Relaxed structures: CaC4O4

Films of CaC4O4 with (110) faces were cut to different thicknesses. Each has the bulk's composition, and bare surfaces. The in-plane lattice was held at the bulk's, and all atoms relaxed.

The (110) surface of CaC4O4 (I41/amd), 4.9 Å film, relaxed in HSE06:
18
Lattice="7.0827 0.016 0 -0.32 7.0754 0 0 0 17.0007" pbc="T T F"
O 2.053 1.679 6.369
O 4.709 5.412 6.369
C 0.233 3.079 6.962
C 6.529 4.013 6.962
C 1.15 1.952 7.179
C 5.613 5.139 7.179
Ca 3.541 0.008 7.272
O 0.947 1.311 8.245
O 5.816 5.781 8.245
O 4.488 1.319 8.756
O 2.274 5.773 8.756
Ca 0 0 9.728
C 4.691 1.96 9.822
C 2.072 5.131 9.822
C 3.775 3.087 10.039
C 2.988 4.005 10.039
O 5.595 1.687 10.631
O 1.168 5.404 10.631

The (110) surface of CaC4O4 (I41/amd), 4.9 Å film, relaxed in PBEsol:
18
Lattice="7.0576 0.0001 0 -0.3347 7.0497 0 0 0 17.0007" pbc="T T F"
O 2.081 1.685 6.372
O 4.642 5.364 6.372
C 0.237 3.066 6.969
C 6.486 3.984 6.969
C 1.158 1.951 7.18
C 5.565 5.099 7.18
Ca 3.529 0 7.281
O 0.951 1.291 8.25
O 5.772 5.759 8.25
O 4.48 1.291 8.751
O 2.243 5.759 8.751
Ca 0 0 9.72
C 4.687 1.951 9.82
C 2.036 5.099 9.82
C 3.765 3.066 10.031
C 2.958 3.984 10.031
O 5.609 1.685 10.629
O 1.114 5.364 10.629

The (110) surface of CaC4O4 (I41/amd), 4.9 Å film, relaxed in r2SCAN:
18
Lattice="7.0612 0.0072 0 -0.3278 7.0535 0 0 0 17.0007" pbc="T T F"
O 2.099 1.734 6.376
O 4.634 5.326 6.376
C 0.245 3.078 7.003
C 6.488 3.983 7.003
C 1.184 1.972 7.193
C 5.549 5.089 7.193
Ca 3.531 0.004 7.283
O 0.996 1.291 8.247
O 5.737 5.77 8.247
O 4.527 1.295 8.753
O 2.207 5.766 8.753
Ca 0 0 9.718
C 4.715 1.976 9.808
C 2.018 5.085 9.808
C 3.776 3.082 9.998
C 2.958 3.979 9.998
O 5.629 1.738 10.625
O 1.104 5.323 10.625

The (110) surface of CaC4O4 (I41/amd), 7.3 Å film, relaxed in HSE06:
27
Lattice="7.0827 0.016 0 -0.32 7.0754 0 0 0 19.436" pbc="T T F"
O 2.202 1.783 6.38
O 4.561 5.309 6.38
C 0.254 3.095 6.836
C 6.509 3.996 6.836
C 1.198 1.99 7.093
C 5.565 5.102 7.093
Ca 3.541 0.008 7.387
O 0.915 1.301 8.101
O 5.848 5.79 8.101
O 4.77 1.18 8.916
O 1.993 5.912 8.916
Ca 0 0 9.718
C 4.861 2.135 9.718
C 3.816 3.131 9.718
C 2.947 3.96 9.718
C 1.902 4.956 9.718
O 5.811 2.271 10.52
O 0.952 4.82 10.52
O 1.256 0.976 11.335
O 5.506 6.116 11.335
Ca -0.16 3.538 12.049
C 1.931 1.291 12.343
C 4.832 5.8 12.343
C 3.08 0.401 12.6
C 3.683 6.691 12.6
O 1.676 2.284 13.056
O 5.086 4.807 13.056

The (110) surface of CaC4O4 (I41/amd), 7.3 Å film, relaxed in PBEsol:
27
Lattice="7.0576 0.0001 0 -0.3347 7.0497 0 0 0 19.436" pbc="T T F"
O 2.222 1.777 6.392
O 4.501 5.273 6.392
C 0.257 3.083 6.848
C 6.466 3.967 6.848
C 1.203 1.988 7.105
C 5.52 5.062 7.105
Ca 3.529 0 7.394
O 0.914 1.29 8.121
O 5.809 5.76 8.121
O 4.757 1.148 8.908
O 1.966 5.902 8.908
Ca 0 0 9.718
C 4.841 2.114 9.718
C 3.801 3.105 9.718
C 2.922 3.944 9.718
C 1.882 4.936 9.718
O 5.802 2.244 10.528
O 0.921 4.806 10.528
O 1.245 0.974 11.315
O 5.478 6.076 11.315
Ca -0.167 3.525 12.042
C 1.928 1.296 12.331
C 4.795 5.754 12.331
C 3.067 0.403 12.588
C 3.656 6.647 12.588
O 1.67 2.304 13.044
O 5.053 4.746 13.044

The (110) surface of CaC4O4 (I41/amd), 7.3 Å film, relaxed in r2SCAN:
27
Lattice="7.0612 0.0072 0 -0.3278 7.0535 0 0 0 19.436" pbc="T T F"
O 2.237 1.835 6.39
O 4.496 5.226 6.39
C 0.265 3.095 6.895
C 6.468 3.966 6.895
C 1.231 2.007 7.118
C 5.503 5.053 7.118
Ca 3.531 0.004 7.385
O 0.968 1.277 8.115
O 5.765 5.783 8.115
O 4.759 1.161 8.911
O 1.974 5.9 8.911
Ca 0 0 9.718
C 4.844 2.122 9.718
C 3.803 3.114 9.718
C 2.93 3.947 9.718
C 1.89 4.939 9.718
O 5.799 2.252 10.525
O 0.934 4.809 10.525
O 1.23 1.028 11.321
O 5.503 6.033 11.321
Ca -0.164 3.527 12.051
C 1.947 1.324 12.318
C 4.787 5.736 12.318
C 3.079 0.412 12.541
C 3.654 6.649 12.541
O 1.727 2.322 13.046
O 5.007 4.739 13.046

The (110) surface of CaC4O4 (I41/amd), 9.7 Å film, relaxed in HSE06:
36
Lattice="7.0827 0.016 0 -0.32 7.0754 0 0 0 21.8714" pbc="T T F"
O 2.139 1.718 6.392
O 4.624 5.374 6.392
C 0.239 3.082 6.849
C 6.524 4.009 6.849
C 1.153 1.961 7.122
C 5.61 5.13 7.122
Ca 3.541 0.008 7.312
O 0.866 1.31 8.151
O 5.897 5.782 8.151
O 4.729 1.141 8.859
O 2.033 5.95 8.859
C 4.844 2.113 9.645
C 3.819 3.134 9.613
C 2.944 3.958 9.613
C 1.919 4.978 9.645
Ca 0 0 9.781
O 5.779 2.228 10.458
O 0.984 4.864 10.458
O 1.144 1.326 11.414
O 5.619 5.765 11.414
Ca -0.16 3.538 12.09
C 2.079 1.441 12.227
C 4.684 5.651 12.227
C 3.104 0.42 12.258
C 3.659 6.671 12.258
O 2.193 2.412 13.012
O 4.569 4.679 13.012
O 6.057 2.244 13.721
O 0.706 4.847 13.721
Ca 3.381 3.546 14.56
C 5.77 1.593 14.749
C 0.993 5.499 14.749
C 6.684 0.471 15.022
C 0.079 6.62 15.022
O 4.784 1.836 15.479
O 1.979 5.255 15.479

The (110) surface of CaC4O4 (I41/amd), 9.7 Å film, relaxed in PBEsol:
36
Lattice="7.0576 0.0001 0 -0.3347 7.0497 0 0 0 21.8714" pbc="T T F"
O 2.159 1.713 6.414
O 4.564 5.337 6.414
C 0.242 3.07 6.867
C 6.481 3.98 6.867
C 1.157 1.959 7.141
C 5.566 5.091 7.141
Ca 3.529 0 7.326
O 0.859 1.297 8.176
O 5.864 5.753 8.176
O 4.715 1.106 8.863
O 2.008 5.944 8.863
C 3.803 3.107 9.62
C 2.92 3.943 9.62
C 4.822 2.09 9.654
C 1.901 4.96 9.654
Ca 0 0 9.788
O 5.767 2.201 10.476
O 0.956 4.849 10.476
O 1.123 1.324 11.396
O 5.6 5.726 11.396
Ca -0.167 3.525 12.084
C 2.068 1.435 12.217
C 4.655 5.615 12.217
C 3.087 0.418 12.252
C 3.636 6.632 12.252
O 2.175 2.419 13.008
O 4.548 4.631 13.008
O 6.031 2.228 13.696
O 0.692 4.822 13.696
Ca 3.361 3.525 14.545
C 5.734 1.566 14.731
C 0.989 5.483 14.731
C 6.648 0.455 15.004
C 0.075 6.595 15.004
O 4.731 1.812 15.458
O 1.992 5.238 15.458

The (110) surface of CaC4O4 (I41/amd), 9.7 Å film, relaxed in r2SCAN:
36
Lattice="7.0612 0.0072 0 -0.3278 7.0535 0 0 0 21.8714" pbc="T T F"
O 2.18 1.77 6.404
O 4.553 5.291 6.404
C 0.252 3.083 6.904
C 6.482 3.978 6.904
C 1.19 1.982 7.147
C 5.544 5.079 7.147
Ca 3.531 0.004 7.325
O 0.923 1.293 8.167
O 5.811 5.768 8.167
O 4.728 1.127 8.867
O 2.005 5.934 8.867
C 3.808 3.118 9.623
C 2.926 3.943 9.623
C 4.833 2.107 9.654
C 1.9 4.954 9.654
Ca 0 0 9.776
O 5.776 2.226 10.469
O 0.958 4.835 10.469
O 1.122 1.308 11.402
O 5.612 5.753 11.402
Ca -0.164 3.527 12.095
C 3.09 0.416 12.248
C 2.064 1.427 12.217
C 4.669 5.634 12.217
C 3.644 6.645 12.248
O 2.169 2.407 13.004
O 4.564 4.653 13.004
O 5.974 2.241 13.704
O 0.759 4.819 13.704
Ca 3.367 3.53 14.546
C 5.707 1.552 14.725
C 1.026 5.509 14.725
C 6.646 0.451 14.968
C 0.088 6.61 14.968
O 4.717 1.764 15.468
O 2.016 5.297 15.468
